Zn7S3Se4 (Imm2)

Zn7S3Se4 was derived from Zn7S3Te4 (Imm2; itself made from ZnTe by substitution) by replacing Te by Se.

Structure relaxed by r2SCAN in the program VASP. Also run on that structure: the hybrid HSE06 (VASP). Relaxed separately: PBEsol (VASP) and the machine-learned potential MACE-MPA-0.

Computing times, on virtual CPUs of a shared Intel Xeon server
Method | k-points | One run
r2SCAN (VASP) | 6×6×6 | 3.6 min on 16 CPUs
PBEsol (VASP) | 6×6×6 | 2.1 min on 6 CPUs
mBJ (VASP) | 6×6×6 | 4.3 min on 6 CPUs
HSE06 (VASP) | 3×3×3 | 8.3 min on 16 CPUs
MACE-MPA-0 | n/a | under 1 s on 1 CPU
One run is the wall time to compute the 14-atom cell from scratch, at fixed geometry with those k-points, plus any analysis of its bands, orbitals and charges, which differs between methods.

The formation energy's elemental references include the S8 molecule.

Property | Method and value
Band gap (eV) | r2SCAN gives 1.97, HSE06 gives 2.58, PBEsol gives 1.34
Formation energy (eV/atom) | r2SCAN gives −0.896, PBEsol gives −0.721, MACE-MPA-0 gives −0.754
Volume per atom (Å³) | r2SCAN gives 21.32, PBEsol gives 21.01, MACE-MPA-0 gives 22.18
Bulk modulus (GPa) | MACE-MPA-0 gives 61
Harmonic-mean electron mass (m_e) | r2SCAN gives 0.152, PBEsol gives 0.121
Harmonic-mean hole mass (m_e) | r2SCAN gives 0.37, PBEsol gives 0.30

In r2SCAN the gap is direct; the valence edge is mainly Se p.

At 0 K, MACE-MPA-0 finds no imaginary vibration in a supercell of 56 atoms.

{"space_group": "Imm2 (No. 44)", "abc_angstrom": [3.922, 27.5, 5.533], "angles": [90, 90, 90], "sites": [["S", "4d", 0, 0.4324, 0.7496], ["S", "2a", 0, 0, 0.7484], ["Zn", "4d", 0, 0.2135, 0.509], ["Zn", "4d", 0, 0.3625, 0.5103], ["Zn", "4d", 0, 0.0673, 0.4878], ["Zn", "2b", 0, 0.5, 0.4882], ["Se", "4d", 0, 0.2877, 0.7503], ["Se", "4d", 0, 0.1391, 0.7497]]}